Relaxed structures: Zn17GaSe3S6Te9

A second Ga atom was put on Zn sites at different distances from the first, in Ga-doped Zn6SeS2Te3. All runs used one cell of 36 atoms, in which the atoms and the lattice relaxed.

Zn17GaSe3S6Te9 (Cm), spin-polarized, relaxed in PBEsol:
{"group": "Cm", "cell": {"a": 15.113, "b": 12.296, "c": 9.735, "beta": 105.3}, "sites": [["Ga", "2a", 0.2064, 0, 0.1149], ["S", "4b", 0.1233, 0.176, 0.0365], ["S", "4b", 0.2937, 0.3343, 0.3739], ["S", "4b", 0.4587, 0.1661, 0.7081], ["Se", "2a", 0.1242, 0.5, 0.0404], ["Se", "2a", 0.2975, 0, 0.3839], ["Se", "2a", 0.4604, 0.5, 0.7067], ["Te", "2a", 0.0137, 0, 0.3145], ["Te", "2a", 0.1784, 0.5, 0.6516], ["Te", "2a", 0.3455, 0, 0.9839], ["Te", "4b", 0.0139, 0.3313, 0.3232], ["Te", "4b", 0.1798, 0.1691, 0.654], ["Te", "4b", 0.3465, 0.3321, 0.988], ["Zn", "2a", 0.0042, 0.5, 0.1649], ["Zn", "2a", 0.0436, 0.5, 0.7767], ["Zn", "2a", 0.1715, 0, 0.4968], ["Zn", "2a", 0.3387, 0.5, 0.8277], ["Zn", "2a", 0.3796, 0.5, 0.4431], ["Zn", "4b", 0.0093, 0.1689, 0.1555], ["Zn", "4b", 0.0488, 0.1751, 0.7864], ["Zn", "4b", 0.1779, 0.3341, 0.4898], ["Zn", "4b", 0.2166, 0.3318, 0.1225], ["Zn", "4b", 0.3423, 0.1678, 0.823], ["Zn", "4b", 0.3849, 0.175, 0.459]]}

Zn16Ga2Se3S6Te9 (P1), close pair, relaxed in PBEsol:
36
Lattice="-3.5811 -6.1742 -6.6459 3.5531 -6.1528 6.641 -7.1755 -0.0135 6.6654" pbc="T T T"
S -4.034 -6.209 -5.723
Ga -3.717 -6.178 -3.468
Zn -1.241 -6.119 0.057
Zn -1.36 -10.312 0.154
Zn -4.664 -8.276 0.19
Zn -4.74 -4.147 0.185
Zn -1.211 -2.14 0.166
Ga -8.428 -6.065 0.63
Se 0.008 -8.223 0.727
S -3.564 -6.184 0.745
S 0.005 -4.149 0.743
S -3.622 -10.293 0.821
Se -7.031 -8.465 0.801
S -6.947 -3.837 0.836
Se -3.59 -2.063 0.825
Zn -3.69 -10.328 3.139
Zn -3.586 -6.174 3.067
Zn 0.017 -4.155 3.057
Zn -7.117 -3.999 3.105
Zn -7.158 -8.31 3.194
Zn 0.012 -8.187 3.153
Zn -3.66 -2.02 3.255
Te -8.393 -6.136 4.016
Te -1.233 -6.147 4.147
Te -1.275 -10.225 4.164
Te -4.771 -8.199 4.154
Te -4.784 -4.165 4.172
Te -1.211 -2.127 4.175
Zn -4.634 -8.15 6.778
Zn -1.266 -6.093 6.798
Zn -4.785 -4.258 6.798
S -3.573 -6.166 7.491
Zn -3.544 -6.16 9.818
Te -4.801 -8.191 10.845
Te -4.83 -4.145 10.836
Te -1.237 -6.137 10.945

Zn16Ga2Se3S6Te9 (P1), middle pair, relaxed in PBEsol:
36
Lattice="-3.5663 -6.1629 -6.6426 3.5917 -6.1681 6.6338 -7.186 0.0196 6.653" pbc="T T T"
S -4.022 -6.161 -5.764
Zn -3.658 -6.121 -3.509
Zn -1.158 -6.119 0.025
Zn -1.26 -10.309 0.103
Ga -4.635 -8.303 0.117
Zn -4.82 -4.088 0.143
Zn -1.203 -2.082 0.14
Ga -8.51 -6.055 0.612
Se 0.049 -8.217 0.749
S -3.568 -6.222 0.741
S -3.551 -10.268 0.811
Se -6.964 -8.403 0.788
S 0.026 -4.117 0.752
S -7.02 -3.845 0.849
Se -3.592 -2.058 0.859
Zn -3.569 -6.18 3.08
Zn 0.035 -4.15 3.068
Zn -7.138 -4.013 3.13
Zn -3.593 -10.29 3.166
Zn -7.108 -8.221 3.217
Zn 0.03 -8.208 3.182
Zn -3.661 -2.001 3.3
Te -8.395 -6.116 4.025
Te -1.203 -6.145 4.136
Te -1.179 -2.088 4.134
Te -1.206 -10.25 4.165
Te -4.731 -8.198 4.171
Te -4.779 -4.157 4.155
Zn -4.626 -8.138 6.799
Zn -1.249 -6.133 6.778
Zn -4.775 -4.262 6.773
S -3.546 -6.149 7.485
Zn -3.521 -6.146 9.817
Te -4.772 -8.183 10.811
Te -4.803 -4.103 10.776
Te -1.206 -6.111 10.924

Zn16Ga2Se3S6Te9 (Cm), far pair, relaxed in PBEsol:
{"group": "Cm", "cell": {"a": 15.084, "b": 12.424, "c": 9.74, "beta": 104.89}, "sites": [["Ga", "2a", 0.1844, 0, 0.1324], ["Ga", "2a", 0.3395, 0.5, 0.8277], ["S", "4b", 0.1188, 0.1951, 0.0285], ["S", "4b", 0.297, 0.334, 0.3722], ["S", "4b", 0.4586, 0.1633, 0.7084], ["Se", "2a", 0.1249, 0.5, 0.041], ["Se", "2a", 0.3062, 0, 0.4013], ["Se", "2a", 0.4625, 0.5, 0.7075], ["Te", "2a", 0.0175, 0, 0.3087], ["Te", "2a", 0.179, 0.5, 0.647], ["Te", "2a", 0.3386, 0, 0.9911], ["Te", "4b", 0.0148, 0.3333, 0.3226], ["Te", "4b", 0.1794, 0.1693, 0.6524], ["Te", "4b", 0.347, 0.33, 0.9854], ["Zn", "2a", 0.0001, 0.5, 0.1588], ["Zn", "2a", 0.0431, 0.5, 0.7808], ["Zn", "2a", 0.1746, 0, 0.4977], ["Zn", "2a", 0.3817, 0.5, 0.438], ["Zn", "4b", 0.0115, 0.1727, 0.1542], ["Zn", "4b", 0.0505, 0.1853, 0.7881], ["Zn", "4b", 0.18, 0.3311, 0.486], ["Zn", "4b", 0.2151, 0.3366, 0.1229], ["Zn", "4b", 0.3417, 0.1592, 0.8241], ["Zn", "4b", 0.3871, 0.1717, 0.4617]]}
